Relaxed structures: VSnS2Se2

In a sheet of VSnS2Se2, every Sn atom was replaced by Zr, Mo, Hf or W. Each began in the structure of VSnS2Se2, and the atoms and the in-plane lattice relaxed within its symmetry.

A sheet of VSnS2Se2, spin-polarized, relaxed in PBEsol (VASP):
6
Lattice="6.4695 0 0 0 3.4395 0 0 0 15.9882" pbc="T T F"
S 5.208 1.72 6.546
S 2.173 0 6.57
V 3.252 1.72 7.696
Sn 6.431 0 8.05
Se 4.133 0 9.396
Se 1.446 1.72 9.488

A sheet of VZrS2Se2, spin-polarized, relaxed in PBEsol (VASP):
6
Lattice="6.0114 0 0 0 3.4662 0 0 0 16.0084" pbc="T T F"
S 4.887 1.733 6.427
S 2.143 0 6.531
Zr 6.01 0 7.821
V 2.99 1.733 7.898
Se 3.924 0 9.483
Se 1.085 1.733 9.541

A sheet of VMoS2Se2, unstable to distortion according to a learned potential, relaxed in PBEsol (VASP):
6
Lattice="5.5243 0 0 0 3.1867 0 0 0 15.9691" pbc="T T F"
S 1.888 0 6.405
S 4.552 1.593 6.355
Mo 5.515 0 7.857
V 2.77 1.593 7.869
Se 3.64 0 9.542
Se 0.971 1.593 9.559

A sheet of VWS2Se2, relaxed in PBEsol (VASP):
6
Lattice="5.549 0 0 0 3.1997 0 0 0 15.9747" pbc="T T F"
S 1.895 0 6.4
S 4.573 1.6 6.372
W 0.018 0 7.85
V 2.755 1.6 7.881
Se 3.666 0 9.528
Se 0.966 1.6 9.57
